Computed properties of VSiC2 (P-4m2)

This crystal was derived from MoSiC2 (R3m; itself made from SiC by substitution) by rearranging the Si and Mo atoms into a pattern of space group Pm, then replacing Mo by V.

We optimised the atoms and lattice with plane-wave PBE, keeping the symmetry. For comparison we relaxed it with the machine-learned potential PET-OMat-S.

Computing times, on virtual CPUs of a shared Intel Xeon (Granite Rapids) server
Method | k-points | One run
PBE | 11×11×7 | 55 s on 1 CPU
PET-OMat-S | n/a | under 1 s on 1 CPU
One run is the wall time to compute the 4-atom cell from scratch, at fixed geometry with those k-points, plus any analysis of its bands, orbitals and charges, which differs between methods.

The density of states is a broadened average over interpolated bands, and can be 20% or more from the value at the Fermi level itself. The formation energy's elemental references include diamond-cubic C. The Fermi velocity is from interpolated bands, which at times puts it 10 to 20% too low. Bulk VSiC2 was computed with parallel spins. At its relaxed geometry under PBE, the lower of two antiparallel starts ends within 15 meV per magnetic atom, so the true order is left open.

Property | PBE | PET-OMat-S
Formation energy (eV/atom) | 0.133 | 0.134
Spin moment per atom (μB) | 0.16 | n/a
Volume per atom (Å³) | 11.18 | 11.16
Bulk modulus (GPa) | 189 | 190
Density of states at E_F (states/eV per atom) | 0.60 | n/a
Shear modulus (GPa) | 74 | 63
Debye temperature from elasticity (K) | 655 | 606
Highest phonon at Γ (cm⁻¹) | 708 | 731
Mean Fermi velocity (10⁵ m/s) | 2.8 | n/a

It has no band gap in PBE, and the states at the Fermi level are mainly V d. With 15×15×10 k-points in place of 11×11×7, PBE gives a spin moment per atom of 0.19 μB and a density of states at E_F of 0.54 states/eV per atom.

At 0 K, PBE finds no imaginary vibration at the zone centre. In PBE it is unstable against its elements.

The crystal is tetragonal, P-4m2 (No. 115), with a = 3.130 Å, c = 4.564 Å. Its sites are C 2g (0, 1/2, 0.260); Si 1d (0, 0, 1/2); V 1b (1/2, 1/2, 0).